Relaxed structures: TaOS

Hydrostatic pressure was applied to TaOS. The atoms and the lattice relaxed at each pressure.

TaOS (Cmmm), at 2 GPa, relaxed in PBE (VASP):
{"group": "Cmmm", "cell": {"a": 6.763, "b": 8.556, "c": 3.2}, "sites": [["O", "4h", 0.19, 0, 0.5], ["S", "4i", 0, 0.2864, 0], ["Ta", "2a", 0, 0, 0], ["Ta", "2c", 0, 0.5, 0.5]]}

TaOS (Cmmm), at 4 GPa, relaxed in PBE (VASP):
{"group": "Cmmm", "cell": {"a": 6.735, "b": 8.524, "c": 3.19}, "sites": [["O", "4h", 0.1903, 0, 0.5], ["S", "4i", 0, 0.2861, 0], ["Ta", "2a", 0, 0, 0], ["Ta", "2c", 0, 0.5, 0.5]]}

TaOS (Cmmm), at 6 GPa, relaxed in PBE (VASP):
{"group": "Cmmm", "cell": {"a": 6.709, "b": 8.494, "c": 3.181}, "sites": [["O", "4h", 0.1906, 0, 0.5], ["S", "4i", 0, 0.2858, 0], ["Ta", "2a", 0, 0, 0], ["Ta", "2c", 0, 0.5, 0.5]]}

TaOS (Cmmm), at 8 GPa, relaxed in PBE (VASP):
{"group": "Cmmm", "cell": {"a": 6.684, "b": 8.465, "c": 3.173}, "sites": [["O", "4h", 0.1908, 0, 0.5], ["S", "4i", 0, 0.2855, 0], ["Ta", "2a", 0, 0, 0], ["Ta", "2c", 0, 0.5, 0.5]]}

TaOS (Cmmm), at 8 GPa, relaxed in r2SCAN (VASP):
{"group": "Cmmm", "cell": {"a": 6.637, "b": 8.422, "c": 3.172}, "sites": [["O", "4h", 0.1896, 0, 0.5], ["S", "4i", 0, 0.286, 0], ["Ta", "2a", 0, 0, 0], ["Ta", "2c", 0, 0.5, 0.5]]}
